Computed properties of Fe2CoNi (R3m)

The starting structure is that of CoPt2Ni (R3m), with Pt replaced by Fe.

We optimised the atoms and lattice with plane-wave PBE in VASP, keeping the symmetry. We then ran r2SCAN (VASP) on the result. For comparison we relaxed it with the machine-learned potential PET-OMat-S.

Computing times, on virtual CPUs of a shared server
Method | k-points | One run
PBE (VASP) | 16×16×16 | 2.7 min on 6 CPUs
r2SCAN (VASP) | 16×16×16 | 15 min on 8 CPUs
PET-OMat-S | n/a | under 1 s on 1 CPU
One run is the wall time to compute the 4-atom cell from scratch, at fixed geometry with those k-points, plus any analysis of its bands, orbitals and charges, which differs between methods.

A machine-learned potential finds that this structure, once disturbed, distorts and gains at least 40 meV per atom. The density of states is a broadened average over interpolated bands, and can be 20% or more from the value at the Fermi level itself. The Fermi velocity is from interpolated bands, which at times puts it 10 to 20% too low. The spins were started parallel, and another order may lie lower.

Property | Method and value
Formation energy (eV/atom) | PBE gives 0.055, PET-OMat-S gives 0.049
Spin moment per atom (μB) | PBE gives 1.84, r2SCAN gives 2.02
Volume per atom (Å³) | PBE gives 11.37, PET-OMat-S gives 11.29
Density of states at E_F (states/eV per atom) | PBE gives 1.15, r2SCAN gives 0.90
Mean Fermi velocity (10⁵ m/s) | PBE gives 2.3, r2SCAN gives 2.9

It has no band gap in PBE, and the states at the Fermi level are mainly Fe d, Co d and Ni d.

At 0 K, PET-OMat-S finds it unstable against strain. In PBE it is unstable against its elements.

The crystal is trigonal (R3m). Its primitive cell in POSCAR format:
Fe2CoNi
1.0
1.2558 2.1751 0
-1.2558 2.1751 0
0 -1.4501 8.3226
Fe Co Ni
2 1 1
Direct
0.4982 0.4982 0.4947
0.2512 0.2512 0.7535
0.001 0.001 0.0031
0.7496 0.7496 0.2487